Relaxed structures: CrHfCN

One point defect at a time was put into CrHfCN: C vacancy; N vacancy; Cr vacancy. The perfect cell has 32 atoms. Its lattice was held, and the atoms relaxed.

A neutral C vacancy in CrHfCN (Cm), 32-atom cell, spin-polarized, relaxed in r2SCAN:
31
Lattice="-6.3232 0 0 -3.1616 3.6136 4.9483 0 7.2573 -4.9706" pbc="T T T"
N -4.753 8.155 -3.674
N -1.57 8.155 -3.674
Cr -4.696 6.344 -2.469
Cr -1.628 6.344 -2.469
Cr -6.323 3.629 -2.436
Cr -3.162 3.672 -2.443
Cr -3.162 9.062 -2.443
C -4.758 4.54 -1.311
C -1.566 4.54 -1.311
C -3.162 7.25 -1.324
Hf -6.323 0.023 -0.001
Hf -4.725 2.71 -0.026
Hf -1.598 2.71 -0.026
Hf -3.162 5.448 -0.026
Hf -7.943 8.173 0.015
Hf -4.703 8.173 0.015
Hf -6.323 10.854 -0.031
Hf -6.323 5.392 0.05
N -6.323 9.02 1.233
N -3.162 9.034 1.234
N -6.323 3.643 1.257
N -3.162 3.614 1.27
N -7.894 6.342 1.267
N -4.752 6.342 1.267
Cr -6.323 1.882 2.468
Cr -7.907 4.509 2.512
Cr -4.74 4.509 2.512
C -7.904 2.695 3.642
C -4.742 2.695 3.642
C -6.323 5.422 3.621
C -3.162 5.42 3.622

A neutral C vacancy in CrHfCN (Cm), 32-atom cell, spin-polarized, relaxed in PBEsol (doubtful):
31
Lattice="-6.266 0 0 -3.133 3.5396 4.8643 0 7.1338 -4.9045" pbc="T T T"
Hf -3.133 7.13 -4.89
N -6.266 5.358 -3.606
N -3.133 5.356 -3.594
N -4.723 8.02 -3.575
N -1.543 8.02 -3.575
Cr -4.638 6.118 -2.492
Cr -1.628 6.118 -2.492
Cr -6.266 3.642 -2.406
Cr -3.133 3.693 -2.396
C -3.133 7.114 -1.375
C -4.715 4.472 -1.313
C -1.551 4.472 -1.313
Hf -4.685 2.65 -0.068
Hf -1.581 2.65 -0.068
Hf -6.266 0.022 0.03
Hf -3.133 5.347 0.009
Hf -7.876 8.017 -0.015
Hf -4.657 8.017 -0.015
Hf -6.266 5.299 0.105
N -6.266 3.547 1.253
N -3.133 3.526 1.259
N -7.831 6.242 1.276
N -4.701 6.242 1.276
Cr -6.266 1.959 2.385
Cr -3.133 1.84 2.488
Cr -7.836 4.338 2.468
Cr -4.696 4.338 2.468
C -6.266 5.315 3.469
C -3.133 5.301 3.481
C -7.826 2.643 3.56
C -4.706 2.643 3.56

A neutral N vacancy in CrHfCN (Cm), 32-atom cell, spin-polarized, relaxed in r2SCAN:
31
Lattice="-6.3232 0 0 -3.1616 3.6136 4.9483 0 7.2573 -4.9706" pbc="T T T"
N -6.323 5.444 -3.688
N -3.162 5.452 -3.678
N -4.746 8.159 -3.695
N -1.577 8.159 -3.695
Cr -3.162 9.066 -2.455
Cr -6.323 3.618 -2.439
Cr -3.162 3.638 -2.437
Cr -4.738 6.366 -2.449
Cr -1.585 6.366 -2.449
Cr -6.323 8.978 -2.441
C -4.747 4.526 -1.321
C -1.577 4.526 -1.321
C -6.323 7.226 -1.319
C -3.162 7.25 -1.323
Hf -6.323 5.484 -0.061
Hf -4.705 2.698 -0.019
Hf -1.618 2.698 -0.019
Hf -3.162 5.43 -0.006
Hf -7.918 8.166 -0.01
Hf -4.728 8.166 -0.01
N -3.162 3.621 1.273
N -7.892 6.33 1.265
N -4.754 6.33 1.265
Cr -7.929 4.563 2.531
Cr -4.717 4.563 2.531
C -7.896 2.707 3.608
C -4.751 2.707 3.608
C -6.323 5.435 3.623
C -3.162 5.427 3.622
Hf -6.323 3.591 4.913
Hf -3.162 3.622 4.938

A neutral N vacancy in CrHfCN (Cm), 32-atom cell, spin-polarized, relaxed in PBEsol:
31
Lattice="-6.266 0 0 -3.133 3.5396 4.8643 0 7.1338 -4.9045" pbc="T T T"
N -6.266 5.366 -3.594
N -3.133 5.382 -3.591
N -4.706 8.006 -3.623
N -1.56 8.006 -3.623
Cr -3.133 3.493 -2.393
Cr -4.69 6.349 -2.418
Cr -1.576 6.349 -2.418
Cr -6.266 8.753 -2.385
Cr -3.133 8.835 -2.424
C -4.698 4.437 -1.389
C -1.568 4.437 -1.389
C -6.266 7.107 -1.321
C -3.133 7.131 -1.329
Hf -3.133 5.317 -0.054
Hf -6.266 5.356 -0.103
Hf -4.661 2.651 0.01
Hf -1.605 2.651 0.01
Hf -7.843 8.015 0.027
Hf -4.689 8.015 0.027
N -3.133 3.581 1.287
N -7.822 6.185 1.256
N -4.71 6.185 1.256
Cr -7.877 4.574 2.5
Cr -4.655 4.574 2.5
Cr -3.133 7.008 2.46
C -7.817 2.648 3.466
C -4.715 2.648 3.466
C -6.266 5.324 3.54
C -3.133 5.329 3.562
Hf -6.266 3.515 4.8
Hf -3.133 3.538 4.833

A neutral Cr vacancy in CrHfCN (Cm), 32-atom cell, spin-polarized, relaxed in r2SCAN:
31
Lattice="-6.3232 0 0 -3.1616 3.6136 4.9483 0 7.2573 -4.9706" pbc="T T T"
Hf -6.308 7.235 -4.877
Hf -3.177 7.235 -4.877
N -1.581 8.179 -3.671
Cr -6.298 3.654 -2.439
Cr -3.187 3.654 -2.439
Cr -1.581 6.441 -2.367
Cr -6.331 9.078 -2.425
Cr -3.154 9.078 -2.425
C -4.742 4.433 -1.406
C -1.581 4.541 -1.359
C -6.443 7.269 -1.356
C -3.042 7.269 -1.356
Hf -6.327 5.448 -0.063
Hf -3.158 5.448 -0.063
Hf -4.742 8.11 -0.104
Hf -4.742 2.7 0.026
Hf -1.581 2.72 -0.014
Hf -7.904 8.209 0.14
N -4.742 0.984 1.235
N -4.742 6.3 1.212
N -6.223 8.985 1.191
N -3.262 8.985 1.191
N -6.325 3.63 1.256
N -3.16 3.63 1.256
N -7.904 6.311 1.259
Cr -7.904 4.541 2.519
Cr -4.742 4.545 2.515
C -4.742 2.7 3.624
C -6.318 5.41 3.63
C -3.167 5.41 3.63
C -7.904 2.711 3.672

A neutral Cr vacancy in CrHfCN (Cm), 32-atom cell, spin-polarized, relaxed in PBEsol:
31
Lattice="-6.266 0 0 -3.133 3.5396 4.8643 0 7.1338 -4.9045" pbc="T T T"
Hf -6.247 7.108 -4.863
Hf -3.152 7.108 -4.863
N -3.031 5.321 -3.647
N -0.102 5.321 -3.647
N -1.567 8.035 -3.602
Cr -6.251 3.513 -2.392
Cr -3.149 3.513 -2.392
Cr -1.567 6.474 -2.387
Cr -6.319 8.807 -2.379
Cr -3.08 8.807 -2.379
C -4.7 4.344 -1.423
C -1.567 4.455 -1.424
C -6.366 7.177 -1.347
C -3.033 7.177 -1.347
Hf -6.262 5.338 -0.125
Hf -3.137 5.338 -0.125
Hf -4.7 7.968 -0.076
Hf -1.567 2.676 0.015
Hf -4.7 2.662 0.061
Hf -7.833 8.057 0.22
N -4.7 0.925 1.246
N -7.833 6.177 1.243
N -4.7 6.17 1.222
N -6.272 3.592 1.264
N -3.127 3.592 1.264
Cr -7.833 4.562 2.438
Cr -4.7 4.5 2.457
C -7.833 2.632 3.537
C -4.7 2.63 3.495
C -6.262 5.308 3.547
C -3.137 5.308 3.547
